Relaxed structures: YCuO2

In YCuO2, one Y atom in 8 was replaced by Mn, Er or Au. All runs used one cell of 32 atoms, in which the atoms and the lattice relaxed.

Mn substituting for Y in YCuO2 (P63/mmc), 1 in 8, spin-polarized, relaxed in PBEsol:
{"group": "P-3m1", "cell": {"a": 6.916, "c": 11.248}, "sites": [["Cu", "2d", "1/3", "2/3", 0.7517], ["Cu", "6i", 0.1543, 0.3085, 0.2469], ["Mn", "1a", 0, 0, 0], ["O", "2d", "1/3", "2/3", 0.5918], ["O", "2d", "1/3", "2/3", 0.9118], ["O", "6i", 0.1544, 0.3089, 0.0874], ["O", "6i", 0.1666, 0.3331, 0.407], ["Y", "1b", 0, 0, 0.5], ["Y", "3e", 0, 0.5, 0], ["Y", "3f", 0, 0.5, 0.5]]}

Er substituting for Y in YCuO2 (P63/mmc), 1 in 8, spin-polarized, relaxed in PBEsol:
{"group": "P-3m1", "cell": {"a": 7.026, "c": 11.246}, "sites": [["Cu", "2d", "1/3", "2/3", 0.7499], ["Cu", "6i", 0.1653, 0.3307, 0.2496], ["Er", "1a", 0, 0, 0], ["O", "2d", "1/3", "2/3", 0.5899], ["O", "2d", "1/3", "2/3", 0.9097], ["O", "6i", 0.1666, 0.3333, 0.4097], ["O", "6i", 0.1668, 0.3335, 0.0898], ["Y", "1b", 0, 0, 0.5], ["Y", "3e", 0, 0.5, 0], ["Y", "3f", 0, 0.5, 0.5]]}

Au substituting for Y in YCuO2 (P63/mmc), 1 in 8, relaxed in PBEsol:
{"group": "C2/m", "cell": {"a": 12.26, "b": 6.913, "c": 11.306, "beta": 90.09}, "sites": [["Au", "2a", 0, 0, 0], ["Cu", "4i", 0.1632, 0.5, 0.2509], ["Cu", "4i", 0.1854, 0, 0.26], ["Cu", "8j", 0.0791, 0.2235, 0.7534], ["O", "4i", 0.1611, 0.5, 0.0917], ["O", "4i", 0.1642, 0, 0.4162], ["O", "4i", 0.1645, 0.5, 0.4103], ["O", "4i", 0.2148, 0, 0.1087], ["O", "8j", 0.0776, 0.2255, 0.9142], ["O", "8j", 0.0834, 0.2503, 0.5943], ["Y", "2b", 0, 0.5, 0], ["Y", "2c", 0, 0, 0.5], ["Y", "2d", 0, 0.5, 0.5], ["Y", "4e", 0.25, 0.25, 0], ["Y", "4f", 0.25, 0.25, 0.5]]}
